Relaxed structures: Nb2RuAl3

Films of Nb2RuAl3 with (10-10) faces were cut to different thicknesses. Each has the bulk's composition, and bare surfaces. Indices refer to the conventional cell of the ordered crystal (P63/mmc). The in-plane lattice was held at the bulk's, and all atoms relaxed.

The (10-10) surface of Nb2RuAl3 (P63/mmc), 4.5 Å film, relaxed in r2SCAN:
12
Lattice="5.1769 0 0 0 7.9882 0 0 0 16.0226" pbc="T T F"
Al 2.588 1.997 6.572
Nb 0 0.539 6.893
Nb 0 3.455 6.893
Al 1.261 5.991 7.072
Al 3.916 5.991 7.072
Ru 2.588 0 8.011
Ru 2.588 3.994 8.011
Al 1.261 1.997 8.951
Al 3.916 1.997 8.951
Nb 0 4.534 9.129
Nb 0 7.449 9.129
Al 2.588 5.991 9.451

The (10-10) surface of Nb2RuAl3 (P63/mmc), 4.5 Å film, relaxed in PBEsol:
12
Lattice="5.1621 0 0 0 7.929 0 0 0 16.0226" pbc="T T F"
Al 2.581 1.982 6.564
Nb 0 0.551 6.919
Nb 0 3.413 6.919
Al 1.26 5.947 7.035
Al 3.902 5.947 7.035
Ru 2.581 0 8.011
Ru 2.581 3.965 8.011
Al 1.26 1.982 8.987
Al 3.902 1.982 8.987
Nb 0 4.516 9.104
Nb 0 7.378 9.104
Al 2.581 5.947 9.459

The (10-10) surface of Nb2RuAl3 (P63/mmc), 8.9 Å film, relaxed in r2SCAN:
24
Lattice="5.1769 0 0 0 7.9882 0 0 0 20.4933" pbc="T T F"
Al 2.588 1.997 6.394
Nb 0 0.56 6.864
Nb 0 3.434 6.864
Al 1.247 5.991 7.122
Al 3.93 5.991 7.122
Ru 2.588 4.004 7.863
Ru 2.588 7.979 7.863
Al 1.3 1.997 8.85
Al 3.877 1.997 8.85
Al 2.588 5.991 9.418
Nb 0 4.505 9.548
Nb 0 7.478 9.548
Nb 2.588 0.51 10.945
Nb 2.588 3.484 10.945
Al 0 1.997 11.075
Al 1.288 5.991 11.643
Al 3.889 5.991 11.643
Ru 0 0.01 12.631
Ru 0 3.984 12.631
Al 1.341 1.997 13.372
Al 3.835 1.997 13.372
Nb 2.588 4.554 13.63
Nb 2.588 7.428 13.63
Al 0 5.991 14.099

The (10-10) surface of Nb2RuAl3 (P63/mmc), 8.9 Å film, relaxed in PBEsol:
24
Lattice="5.1621 0 0 0 7.929 0 0 0 20.4933" pbc="T T F"
Al 2.581 1.982 6.392
Nb 0 0.561 6.889
Nb 0 3.404 6.889
Al 1.242 5.947 7.112
Al 3.92 5.947 7.112
Ru 2.581 3.972 7.879
Ru 2.581 7.922 7.879
Al 1.297 1.982 8.863
Al 3.865 1.982 8.863
Al 2.581 5.947 9.419
Nb 0 4.478 9.546
Nb 0 7.416 9.546
Nb 2.581 0.513 10.947
Nb 2.581 3.451 10.947
Al 0 1.982 11.074
Al 1.284 5.947 11.63
Al 3.878 5.947 11.63
Ru 0 0.007 12.614
Ru 0 3.957 12.614
Al 1.339 1.982 13.381
Al 3.823 1.982 13.381
Nb 2.581 4.525 13.605
Nb 2.581 7.368 13.605
Al 0 5.947 14.101

The (10-10) surface of Nb2RuAl3 (P63/mmc), 13.4 Å film, relaxed in r2SCAN:
36
Lattice="5.1769 0 0 0 7.9882 0 0 0 24.9639" pbc="T T F"
Al 2.588 1.997 6.383
Nb 0 0.559 6.844
Nb 0 3.435 6.844
Al 1.247 5.991 7.129
Al 3.93 5.991 7.129
Ru 2.588 4.007 7.868
Ru 2.588 7.975 7.868
Al 1.31 1.997 8.825
Al 3.867 1.997 8.825
Al 2.588 5.991 9.444
Nb 0 4.515 9.515
Nb 0 7.467 9.515
Nb 2.588 0.545 10.969
Al 0 1.997 11.002
Nb 2.588 3.449 10.969
Al 1.315 5.991 11.703
Al 3.862 5.991 11.703
Ru 0 0 12.482
Ru 0 3.994 12.482
Al 1.315 1.997 13.26
Al 3.862 1.997 13.26
Nb 2.588 4.539 13.995
Al 0 5.991 13.962
Nb 2.588 7.443 13.995
Nb 0 0.521 15.449
Nb 0 3.473 15.449
Al 2.588 1.997 15.519
Al 1.31 5.991 16.139
Al 3.867 5.991 16.139
Ru 2.588 0.013 17.096
Ru 2.588 3.981 17.096
Al 1.247 1.997 17.835
Al 3.93 1.997 17.835
Nb 0 4.553 18.12
Nb 0 7.429 18.12
Al 2.588 5.991 18.58

The (10-10) surface of Nb2RuAl3 (P63/mmc), 13.4 Å film, relaxed in PBEsol:
36
Lattice="5.1621 0 0 0 7.929 0 0 0 24.9639" pbc="T T F"
Al 2.581 1.982 6.39
Nb 0 0.559 6.879
Nb 0 3.405 6.879
Al 1.243 5.947 7.126
Al 3.919 5.947 7.126
Ru 2.581 3.977 7.89
Ru 2.581 7.916 7.89
Al 1.307 1.982 8.843
Al 3.855 1.982 8.843
Nb 0 4.487 9.522
Al 2.581 5.947 9.454
Nb 0 7.407 9.522
Nb 2.581 0.543 10.976
Al 0 1.982 11.005
Nb 2.581 3.422 10.976
Al 1.315 5.947 11.701
Al 3.847 5.947 11.701
Ru 0 0 12.482
Ru 0 3.965 12.482
Al 1.315 1.982 13.263
Al 3.847 1.982 13.263
Nb 2.581 4.507 13.988
Al 0 5.947 13.959
Nb 2.581 7.386 13.988
Nb 0 0.522 15.442
Nb 0 3.442 15.442
Al 2.581 1.982 15.51
Al 1.307 5.947 16.121
Al 3.855 5.947 16.121
Ru 2.581 0.013 17.074
Ru 2.581 3.952 17.074
Al 1.243 1.982 17.838
Al 3.919 1.982 17.838
Nb 0 4.524 18.085
Nb 0 7.37 18.085
Al 2.581 5.947 18.574
